Relaxed structures: Sr3CuSn3

In Sr3CuSn3, one Sr atom in 12 (14-fold site) was replaced by Ca or Ba. All runs used one cell of 28 atoms, in which the atoms and the lattice relaxed.

Sr3CuSn3 (P-1), relaxed in r2SCAN+D3(BJ)-ATM:
{"group": "P-1", "cell": {"a": 4.84, "b": 6.326, "c": 15.006, "alpha": 85.69, "beta": 80.74, "gamma": 67.51}, "sites": [["Cu", "2i", 0.2523, 0.0959, 0.399], ["Sn", "2i", 0.3596, 0.7416, 0.5402], ["Sn", "2i", 0.3854, 0.151, 0.0776], ["Sn", "2i", 0.4523, 0.8551, 0.241], ["Sr", "2i", 0.0391, 0.3078, 0.613], ["Sr", "2i", 0.096, 0.7261, 0.0817], ["Sr", "2i", 0.2495, 0.7352, 0.7655]]}

Sr3CuSn3 (P-1), relaxed in HSE06:
{"group": "P-1", "cell": {"a": 4.89, "b": 6.377, "c": 15.116, "alpha": 87.27, "beta": 80.71, "gamma": 67.46}, "sites": [["Cu", "2i", 0.3504, 0.9003, 0.3983], ["Sn", "2i", 0.0961, 0.268, 0.5414], ["Sn", "2i", 0.3086, 0.1446, 0.2392], ["Sn", "2i", 0.4647, 0.1488, 0.9231], ["Sr", "2i", 0.0164, 0.7344, 0.2332], ["Sr", "2i", 0.1781, 0.7254, 0.9184], ["Sr", "2i", 0.3422, 0.7014, 0.6129]]}

Sr3CuSn3 (P-1), relaxed in HISS:
{"group": "P-1", "cell": {"a": 4.884, "b": 6.372, "c": 15.115, "alpha": 86.96, "beta": 80.72, "gamma": 67.48}, "sites": [["Cu", "2i", 0.3595, 0.886, 0.3946], ["Sn", "2i", 0.0894, 0.2783, 0.5441], ["Sn", "2i", 0.3114, 0.1404, 0.238], ["Sn", "2i", 0.4644, 0.1487, 0.9234], ["Sr", "2i", 0.0191, 0.7301, 0.232], ["Sr", "2i", 0.1776, 0.7265, 0.9185], ["Sr", "2i", 0.337, 0.7135, 0.6117]]}

Ca substituting for Sr (14-fold site) in Sr3CuSn3 (P-1), 1 in 12, relaxed in r2SCAN:
28
Lattice="5.8586 2.4253 -0.0117 -5.8584 7.2753 0.0127 0.2137 -2.4236 14.8336" pbc="T T T"
Sn 0.92 2.401 1.176
Sr 4.271 2.42 1.219
Sr -1.581 4.857 1.232
Sn 0.906 7.307 1.191
Sr 1.605 4.86 3.481
Ca -4.328 7.266 3.499
Sn -0.766 2.399 3.579
Sn -0.837 7.294 3.582
Sr 4.126 2.421 5.721
Sr -1.72 4.849 5.73
Cu 0.655 2.421 5.905
Cu 0.638 7.283 5.9
Sn 1.634 0.001 6.747
Sn 1.607 4.855 6.817
Sn -1.4 2.424 8.006
Sn -1.402 7.271 8.008
Cu -0.446 -0.001 8.91
Cu -0.429 4.851 8.913
Sr 1.923 2.418 9.076
Sr -3.932 4.865 9.088
Sn 1.014 0.003 11.263
Sr 4.478 0.003 11.346
Sn 1.019 4.854 11.26
Sr -1.379 2.428 11.359
Sr 1.805 2.427 13.64
Sr -4.046 4.852 13.643
Sn -0.676 -0.002 13.7
Sn -0.667 4.853 13.696

Ca substituting for Sr (14-fold site) in Sr3CuSn3 (P-1), 1 in 12, relaxed in PBEsol:
28
Lattice="5.7925 2.3931 -0.0045 -5.7912 7.1761 0.0064 0.2284 -2.3893 14.6593" pbc="T T T"
Sn 0.92 2.365 1.164
Sr 4.221 2.389 1.211
Sr -1.563 4.791 1.216
Sn 0.906 7.209 1.18
Sr 1.588 4.796 3.444
Ca -4.274 7.165 3.46
Sn -0.762 2.367 3.554
Sn -0.834 7.195 3.555
Sr 4.045 2.39 5.652
Sr -1.734 4.783 5.652
Cu 0.645 2.392 5.843
Cu 0.627 7.182 5.834
Sn 1.584 0.001 6.691
Sn 1.562 4.79 6.752
Sn -1.338 2.393 7.898
Sn -1.34 7.173 7.899
Cu -0.408 0 8.794
Cu -0.405 4.785 8.807
Sr 1.955 2.388 8.981
Sr -3.835 4.798 8.987
Sn 1.023 0.004 11.112
Sn 1.028 4.789 11.11
Sr 4.443 0.005 11.215
Sr -1.347 2.396 11.222
Sn -0.661 -0.001 13.537
Sr 1.803 2.395 13.48
Sr -3.981 4.787 13.473
Sn -0.651 4.79 13.534

Ca substituting for Sr (14-fold site) in Sr3CuSn3 (P-1), 1 in 12, relaxed in r2SCAN+D3(BJ)-ATM:
28
Lattice="5.8244 2.4133 -0.0098 -5.824 7.2389 0.0107 0.217 -2.4116 14.7582" pbc="T T T"
Sn 0.918 2.387 1.171
Sr 4.244 2.409 1.214
Sr -1.573 4.832 1.225
Sn 0.904 7.27 1.186
Sr 1.597 4.837 3.462
Ca -4.299 7.229 3.478
Sn -0.765 2.387 3.563
Sn -0.839 7.258 3.565
Sr 4.091 2.411 5.69
Sr -1.72 4.824 5.696
Cu 0.653 2.409 5.876
Cu 0.635 7.246 5.869
Sn 1.623 0 6.714
Sn 1.597 4.831 6.784
Sn -1.386 2.413 7.964
Sn -1.389 7.235 7.965
Cu -0.438 -0.001 8.863
Cu -0.423 4.827 8.867
Sr 1.927 2.405 9.034
Sr -3.893 4.84 9.045
Sn 1.017 0.002 11.204
Sn 1.022 4.829 11.201
Sr 4.455 0.002 11.291
Sr -1.367 2.415 11.302
Sn -0.671 -0.002 13.63
Sr 1.802 2.414 13.571
Sr -4.015 4.828 13.572
Sn -0.661 4.83 13.626

Ca substituting for Sr (14-fold site) in Sr3CuSn3 (P-1), 1 in 12, relaxed in HSE06:
28
Lattice="5.8692 2.4377 -0.008 -5.8698 7.3145 0.0088 0.224 -2.4368 14.8647" pbc="T T T"
Sn 0.913 2.417 1.164
Sr 4.273 2.433 1.224
Sr -1.591 4.883 1.233
Sn 0.897 7.345 1.182
Sr 1.616 4.885 3.467
Ca -4.317 7.308 3.48
Sn -0.768 2.413 3.561
Sn -0.839 7.33 3.566
Sr 4.181 2.436 5.734
Sr -1.675 4.872 5.74
Cu 0.684 2.433 5.907
Cu 0.667 7.321 5.905
Sn 1.696 0.001 6.744
Sn 1.666 4.881 6.815
Sn -1.45 2.436 8.041
Sn -1.455 7.31 8.042
Cu -0.469 -0.002 8.942
Cu -0.446 4.877 8.94
Sr 1.889 2.431 9.098
Sr -3.974 4.89 9.107
Sn 1.024 0.003 11.311
Sn 1.029 4.88 11.309
Sr 4.486 0.002 11.394
Sr -1.381 2.441 11.403
Sn -0.661 -0.003 13.738
Sr 1.822 2.44 13.667
Sr -4.04 4.878 13.667
Sn -0.652 4.878 13.735

Ca substituting for Sr (14-fold site) in Sr3CuSn3 (P-1), 1 in 12, relaxed in HISS:
28
Lattice="5.8668 2.4342 -0.0245 -5.8675 7.3043 0.0251 0.1822 -2.4337 14.8694" pbc="T T T"
Sn 0.905 2.415 1.157
Sr 4.272 2.429 1.21
Sr -1.59 4.876 1.234
Sn 0.89 7.331 1.173
Sn -0.757 2.41 3.547
Sr 1.629 4.877 3.452
Ca -4.3 7.299 3.472
Sn -0.825 7.319 3.554
Sr 4.237 2.435 5.744
Sr -1.621 4.863 5.768
Cu 0.744 2.427 5.853
Cu 0.729 7.312 5.852
Sn 1.745 0 6.694
Sn 1.697 4.873 6.783
Sn -1.528 2.432 8.084
Sn -1.533 7.301 8.086
Cu -0.588 -0.002 9.02
Cu -0.536 4.871 8.988
Sr 1.791 2.423 9.076
Sr -4.065 4.886 9.102
Sn 0.966 0.002 11.331
Sn 0.976 4.874 11.325
Sr 4.428 -0.001 11.4
Sr -1.436 2.439 11.426
Sn -0.698 -0.004 13.749
Sr 1.778 2.437 13.668
Sr -4.082 4.87 13.687
Sn -0.689 4.872 13.745

Ba substituting for Sr (14-fold site) in Sr3CuSn3 (P-1), 1 in 12, relaxed in r2SCAN:
28
Lattice="5.906 2.439 -0.006 -5.9077 7.3212 0.006 0.2315 -2.4401 14.9386" pbc="T T T"
Sn 0.881 2.467 1.126
Sn 0.915 7.299 1.115
Sr 4.326 2.441 1.2
Sr -1.595 4.88 1.206
Sr 1.619 4.856 3.496
Ba -4.205 7.349 3.503
Sn -0.824 2.458 3.593
Sn -0.705 7.296 3.593
Sr 4.227 2.438 5.796
Sr -1.709 4.877 5.8
Cu 0.642 2.454 5.984
Cu 0.677 7.309 5.984
Sn 1.607 0.002 6.933
Sn 1.645 4.879 6.864
Sn -1.417 2.436 8.087
Sn -1.415 7.319 8.081
Cu -0.432 -0.002 8.996
Cu -0.447 4.878 8.985
Sr 1.936 2.452 9.159
Sr -3.973 4.872 9.167
Sn 1.012 0.002 11.336
Sn 1.005 4.881 11.337
Sr 4.506 -0.001 11.429
Sr -1.401 2.441 11.436
Sr 1.819 2.441 13.697
Sr -4.095 4.881 13.708
Sn -0.687 0.002 13.761
Sn -0.693 4.876 13.769

Ba substituting for Sr (14-fold site) in Sr3CuSn3 (P-1), 1 in 12, relaxed in PBEsol:
28
Lattice="5.8373 2.4058 0.0005 -5.8378 7.2185 0.0004 0.2441 -2.4048 14.7495" pbc="T T T"
Sn 0.885 2.431 1.115
Sn 0.919 7.197 1.105
Sr 4.277 2.407 1.198
Sr -1.575 4.813 1.196
Sr 1.607 4.787 3.458
Ba -4.149 7.246 3.453
Sn -0.811 2.422 3.568
Sn -0.693 7.196 3.571
Sr 4.138 2.403 5.715
Sr -1.728 4.811 5.716
Cu 0.629 2.415 5.907
Cu 0.663 7.213 5.917
Sn 1.592 4.811 6.794
Sn 1.558 0.004 6.851
Sn -1.355 2.403 7.968
Sn -1.352 7.22 7.964
Cu -0.417 0 8.88
Cu -0.415 4.811 8.862
Sr 1.962 2.416 9.054
Sr -3.874 4.807 9.055
Sn 1.017 0.003 11.176
Sn 1.012 4.815 11.176
Sr 4.465 0.001 11.287
Sr -1.374 2.409 11.287
Sr 1.815 2.408 13.521
Sr -4.029 4.813 13.528
Sn -0.675 0.005 13.588
Sn -0.679 4.81 13.596

Ba substituting for Sr (14-fold site) in Sr3CuSn3 (P-1), 1 in 12, relaxed in r2SCAN+D3(BJ)-ATM:
28
Lattice="5.8717 2.4267 -0.0035 -5.8733 7.2839 0.0034 0.2364 -2.4278 14.8618" pbc="T T T"
Sn 0.88 2.454 1.12
Sn 0.915 7.26 1.109
Sr 4.298 2.428 1.198
Sr -1.588 4.856 1.201
Sr 1.613 4.831 3.477
Ba -4.176 7.312 3.481
Sn -0.822 2.446 3.576
Sn -0.7 7.259 3.578
Sr 4.191 2.425 5.762
Sr -1.71 4.853 5.765
Cu 0.64 2.44 5.953
Cu 0.675 7.272 5.955
Sn 1.635 4.853 6.83
Sn 1.598 0.002 6.898
Sn -1.402 2.424 8.044
Sn -1.4 7.282 8.038
Cu -0.429 -0.001 8.95
Cu -0.439 4.853 8.937
Sr 1.941 2.438 9.118
Sr -3.933 4.847 9.122
Sn 1.015 0.002 11.276
Sn 1.009 4.856 11.276
Sr 4.483 -0.001 11.374
Sr -1.39 2.428 11.378
Sr 1.817 2.428 13.625
Sr -4.063 4.856 13.634
Sn -0.681 0.003 13.691
Sn -0.686 4.852 13.698

Ba substituting for Sr (14-fold site) in Sr3CuSn3 (P-1), 1 in 12, relaxed in HSE06:
28
Lattice="5.9156 2.4511 -0.0031 -5.9185 7.3602 0.0028 0.2396 -2.4533 14.9678" pbc="T T T"
Sn 0.874 2.479 1.123
Sn 0.907 7.34 1.109
Sr 4.326 2.453 1.204
Sr -1.602 4.905 1.208
Sr 1.63 4.885 3.481
Ba -4.216 7.385 3.486
Sn -0.824 2.469 3.575
Sn -0.712 7.335 3.572
Sr 4.281 2.448 5.806
Sr -1.665 4.903 5.806
Cu 0.675 2.467 5.985
Cu 0.706 7.346 5.979
Sn 1.669 0.003 6.929
Sn 1.71 4.904 6.857
Sn -1.471 2.449 8.121
Sn -1.471 7.357 8.115
Cu -0.45 -0.001 9.02
Cu -0.473 4.902 9.015
Sr 1.901 2.464 9.182
Sr -4.023 4.898 9.185
Sn 1.021 0.002 11.384
Sn 1.014 4.906 11.384
Sr 4.512 -0.002 11.477
Sr -1.406 2.453 11.48
Sr 1.835 2.453 13.726
Sr -4.089 4.907 13.733
Sn -0.671 0.001 13.799
Sn -0.677 4.9 13.806

Ba substituting for Sr (14-fold site) in Sr3CuSn3 (P-1), 1 in 12, relaxed in HISS:
28
Lattice="5.9152 2.4477 -0.0221 -5.9183 7.3506 0.0216 0.1917 -2.4504 14.9692" pbc="T T T"
Sn 0.87 2.474 1.116
Sn 0.902 7.331 1.101
Sr 4.329 2.45 1.189
Sr -1.6 4.899 1.21
Sr 1.646 4.881 3.452
Ba -4.202 7.374 3.489
Sn -0.81 2.466 3.561
Sn -0.701 7.324 3.553
Sr 4.333 2.443 5.812
Sr -1.604 4.9 5.833
Cu 0.745 2.465 5.924
Cu 0.776 7.333 5.912
Sn 1.763 4.896 6.799
Sn 1.697 0.001 6.895
Sn -1.558 2.447 8.169
Sn -1.56 7.347 8.162
Cu -0.547 0 9.066
Cu -0.609 4.896 9.096
Sr 1.799 2.464 9.158
Sr -4.134 4.886 9.178
Sn 0.962 0.002 11.398
Sn 0.95 4.9 11.402
Sr 4.449 0 11.482
Sr -1.469 2.448 11.505
Sr 1.784 2.448 13.725
Sn -0.714 0.001 13.808
Sr -4.139 4.902 13.751
Sn -0.72 4.894 13.816
